SbGaS3 (R3c)

This crystal was built from BiInO3 (R3c) by replacing Bi by Sb, then replacing O by S, then replacing In by Ga.

The geometry is from r2SCAN (our DFT code, 500 eV cutoff) under symmetry constraints. Values from the hybrid HSE06 (VASP) and PBEsol (our DFT code) follow a separate relaxation.

Computing times, on virtual CPUs of a shared AMD EPYC server
Method | k-points | One run
r2SCAN (our DFT code) | 5×5×5 | 58 s on 1 CPU
PBEsol (our DFT code) | 5×5×5 | 27 s on 1 CPU
DD-r2SCANH (VASP) | 3×3×3 | not given
HSE06 (VASP) | 3×3×3 | not given
One run is the wall time to compute the 10-atom cell from scratch, at fixed geometry with those k-points, plus any analysis of its bands, orbitals and charges, which differs between methods. One run of DD-r2SCANH (VASP) leaves out the run for its permittivity. Semilocal runs correct the energies, forces and stresses of HSE06 (VASP) for a coarse k-mesh, and a single run's time leaves them out.

A machine-learned potential finds that this structure, once disturbed, distorts and gains at least 57 meV per atom. Spin-orbit coupling is left out of the properties listed below, though the crystal holds Sb. The formation energy's elemental references include the S8 molecule. The HSE06 k-mesh is coarse, which can put its gap about 0.05 eV off.

Band gap (eV): r2SCAN gives 0.83, HSE06 gives 1.14, PBEsol gives 0.74
Formation energy (eV/atom): r2SCAN gives −0.420, HSE06 gives −0.341, PBEsol gives −0.383
Volume per atom (Å³): r2SCAN gives 22.59, HSE06 gives 22.70, PBEsol gives 21.58
Harmonic-mean electron mass (m_e): HSE06 gives 2.199

In r2SCAN the gap is indirect; the valence edge is mainly S p; the conduction edge is mainly S p and Ga s. LDA in the program VASP disagrees on the harmonic-mean electron mass, giving 1.108 m_e.

At 0 K, r2SCAN finds no imaginary vibration at the zone centre, though PBEsol finds it unstable against strain.

The crystal is trigonal (R3c). Its primitive cell in extended XYZ format, in Å:
10
Lattice="3.3546 1.9368 5.7957 -3.3546 1.9368 5.7957 0 -3.8736 5.7957" pbc="T T T"
S -1.287 -1.436 6.839
S -0.601 1.833 6.839
S 1.887 -0.396 6.839
S -2.754 -0.104 9.737
S 1.467 -2.333 9.737
S 1.287 2.437 9.737
Ga 0 0 13.644
Ga 0 0 4.951
Sb 0 0 17.199
Sb 0 0 8.506